Relaxed structures: Ca2Pd4AlGe3

In Ca2Pd4AlGe3, one Al atom in 4 was replaced by In or Pb. All runs used one cell of 40 atoms, in which the atoms and the lattice relaxed.

Ca2Pd4AlGe3 (P-4m2), relaxed in r2SCAN:
{"group": "P-4m2", "cell": {"a": 4.206, "c": 10.525}, "sites": [["Al", "1c", 0.5, 0.5, 0.5], ["Ca", "2g", 0, 0.5, 0.2484], ["Ge", "1d", 0, 0, 0.5], ["Ge", "2g", 0, 0.5, 0.8697], ["Pd", "1a", 0, 0, 0], ["Pd", "1b", 0.5, 0.5, 0], ["Pd", "2g", 0, 0.5, 0.6349]]}

Ca2Pd4AlGe3 (P-4m2), relaxed in PBEsol:
{"group": "P-4m2", "cell": {"a": 4.166, "c": 10.522}, "sites": [["Al", "1c", 0.5, 0.5, 0.5], ["Ca", "2g", 0, 0.5, 0.2485], ["Ge", "1d", 0, 0, 0.5], ["Ge", "2g", 0, 0.5, 0.8686], ["Pd", "1a", 0, 0, 0], ["Pd", "1b", 0.5, 0.5, 0], ["Pd", "2g", 0, 0.5, 0.6357]]}

Ca2Pd4AlGe3 (P-4m2), relaxed in HSE06:
{"group": "P-4m2", "cell": {"a": 4.228, "c": 10.466}, "sites": [["Al", "1c", 0.5, 0.5, 0.5], ["Ca", "2g", 0, 0.5, 0.2484], ["Ge", "1d", 0, 0, 0.5], ["Ge", "2g", 0, 0.5, 0.8719], ["Pd", "1a", 0, 0, 0], ["Pd", "1b", 0.5, 0.5, 0], ["Pd", "2g", 0, 0.5, 0.6352]]}

Ca2Pd4AlGe3 (P-4m2), relaxed in HSEsol:
{"group": "P-4m2", "cell": {"a": 4.182, "c": 10.396}, "sites": [["Al", "1c", 0.5, 0.5, 0.5], ["Ca", "2g", 0, 0.5, 0.2485], ["Ge", "1d", 0, 0, 0.5], ["Ge", "2g", 0, 0.5, 0.8714], ["Pd", "1a", 0, 0, 0], ["Pd", "1b", 0.5, 0.5, 0], ["Pd", "2g", 0, 0.5, 0.6357]]}

In substituting for Al in Ca2Pd4AlGe3 (P-4m2), 1 in 4, relaxed in r2SCAN:
{"group": "I-4m2", "cell": {"a": 8.452, "c": 21.087}, "sites": [["Al", "2d", 0, 0.5, 0.75], ["Al", "4e", 0, 0, 0.2522], ["Ca", "8i", 0, 0.2499, 0.3769], ["Ca", "8i", 0, 0.2513, 0.8766], ["Ge", "8h", 0.2464, 0.2536, 0.75], ["Ge", "8i", 0, 0.2496, 0.0642], ["Ge", "8i", 0, 0.2499, 0.5643], ["In", "2c", 0, 0.5, 0.25], ["Pd", "2a", 0, 0, 0], ["Pd", "2b", 0, 0, 0.5], ["Pd", "4f", 0, 0.5, 0.0005], ["Pd", "8g", 0.2499, 0.2499, 0.5], ["Pd", "8i", 0, 0.2358, 0.1807], ["Pd", "8i", 0, 0.2507, 0.6814]]}

In substituting for Al in Ca2Pd4AlGe3 (P-4m2), 1 in 4, relaxed in PBEsol:
{"group": "I-4m2", "cell": {"a": 8.377, "c": 21.054}, "sites": [["Al", "2d", 0, 0.5, 0.75], ["Al", "4e", 0, 0, 0.2525], ["Ca", "8i", 0, 0.2504, 0.3768], ["Ca", "8i", 0, 0.2515, 0.8767], ["Ge", "8h", 0.2466, 0.2534, 0.75], ["Ge", "8i", 0, 0.2496, 0.0646], ["Ge", "8i", 0, 0.2499, 0.5647], ["In", "2c", 0, 0.5, 0.25], ["Pd", "2a", 0, 0, 0], ["Pd", "2b", 0, 0, 0.5], ["Pd", "4f", 0, 0.5, 0.0005], ["Pd", "8g", 0.2499, 0.2499, 0.5], ["Pd", "8i", 0, 0.2356, 0.1805], ["Pd", "8i", 0, 0.2509, 0.6811]]}

In substituting for Al in Ca2Pd4AlGe3 (P-4m2), 1 in 4, relaxed in HSE06:
{"group": "I-4m2", "cell": {"a": 8.49, "c": 21.01}, "sites": [["Al", "2d", 0, 0.5, 0.75], ["Al", "4e", 0, 0, 0.2519], ["Ca", "8i", 0, 0.25, 0.3769], ["Ca", "8i", 0, 0.2517, 0.8766], ["Ge", "8h", 0.2468, 0.2532, 0.75], ["Ge", "8i", 0, 0.2497, 0.063], ["Ge", "8i", 0, 0.2498, 0.5633], ["In", "2c", 0, 0.5, 0.25], ["Pd", "2a", 0, 0, 0], ["Pd", "2b", 0, 0, 0.5], ["Pd", "4f", 0, 0.5, 0.0003], ["Pd", "8g", 0.2498, 0.2498, 0.5], ["Pd", "8i", 0, 0.2354, 0.1802], ["Pd", "8i", 0, 0.2503, 0.6813]]}

Pb substituting for Al in Ca2Pd4AlGe3 (P-4m2), 1 in 4, relaxed in r2SCAN:
{"group": "I-4m2", "cell": {"a": 8.47, "c": 21.132}, "sites": [["Al", "2d", 0, 0.5, 0.75], ["Al", "4e", 0, 0, 0.254], ["Ca", "8i", 0, 0.2501, 0.3774], ["Ca", "8i", 0, 0.2512, 0.8772], ["Ge", "8h", 0.2417, 0.2583, 0.75], ["Ge", "8i", 0, 0.2494, 0.064], ["Ge", "8i", 0, 0.2502, 0.5633], ["Pb", "2c", 0, 0.5, 0.25], ["Pd", "2a", 0, 0, 0], ["Pd", "2b", 0, 0, 0.5], ["Pd", "4f", 0, 0.5, 0.0013], ["Pd", "8g", 0.2498, 0.2498, 0], ["Pd", "8i", 0, 0.229, 0.1808], ["Pd", "8i", 0, 0.2518, 0.68]]}

Pb substituting for Al in Ca2Pd4AlGe3 (P-4m2), 1 in 4, relaxed in PBEsol:
{"group": "I-4m2", "cell": {"a": 8.398, "c": 21.083}, "sites": [["Al", "2d", 0, 0.5, 0.75], ["Al", "4e", 0, 0, 0.2546], ["Ca", "8i", 0, 0.2504, 0.3776], ["Ca", "8i", 0, 0.2514, 0.8774], ["Ge", "8h", 0.2423, 0.2577, 0.75], ["Ge", "8i", 0, 0.2492, 0.0645], ["Ge", "8i", 0, 0.2502, 0.5637], ["Pb", "2c", 0, 0.5, 0.25], ["Pd", "2a", 0, 0, 0], ["Pd", "2b", 0, 0, 0.5], ["Pd", "4f", 0, 0.5, 0.0014], ["Pd", "8g", 0.2497, 0.2497, 0], ["Pd", "8i", 0, 0.2288, 0.1805], ["Pd", "8i", 0, 0.2521, 0.6798]]}

Pb substituting for Al in Ca2Pd4AlGe3 (P-4m2), 1 in 4, relaxed in HSE06:
{"group": "I-4m2", "cell": {"a": 8.499, "c": 21.09}, "sites": [["Al", "2d", 0, 0.5, 0.75], ["Al", "4e", 0, 0, 0.2536], ["Ca", "8i", 0, 0.2503, 0.3773], ["Ca", "8i", 0, 0.2514, 0.8772], ["Ge", "8h", 0.2421, 0.2579, 0.75], ["Ge", "8i", 0, 0.2495, 0.0627], ["Ge", "8i", 0, 0.2501, 0.5624], ["Pb", "2c", 0, 0.5, 0.25], ["Pd", "2a", 0, 0, 0], ["Pd", "2b", 0, 0, 0.5], ["Pd", "4f", 0, 0.5, 0.0011], ["Pd", "8g", 0.25, 0.25, 0], ["Pd", "8i", 0, 0.2291, 0.1802], ["Pd", "8i", 0, 0.2513, 0.6798]]}

Pb substituting for Al in Ca2Pd4AlGe3 (P-4m2), 1 in 4, relaxed in HSEsol:
{"group": "I-4m2", "cell": {"a": 8.408, "c": 20.92}, "sites": [["Al", "2d", 0, 0.5, 0.75], ["Al", "4e", 0, 0, 0.2537], ["Ca", "8i", 0, 0.2506, 0.3771], ["Ca", "8i", 0, 0.2512, 0.8771], ["Ge", "8h", 0.2423, 0.2577, 0.75], ["Ge", "8i", 0, 0.2495, 0.0631], ["Ge", "8i", 0, 0.2502, 0.5627], ["Pb", "2c", 0, 0.5, 0.25], ["Pd", "2a", 0, 0, 0], ["Pd", "2b", 0, 0, 0.5], ["Pd", "4f", 0, 0.5, 0.0011], ["Pd", "8g", 0.2499, 0.2499, 0], ["Pd", "8i", 0, 0.23, 0.1803], ["Pd", "8i", 0, 0.2514, 0.6797]]}
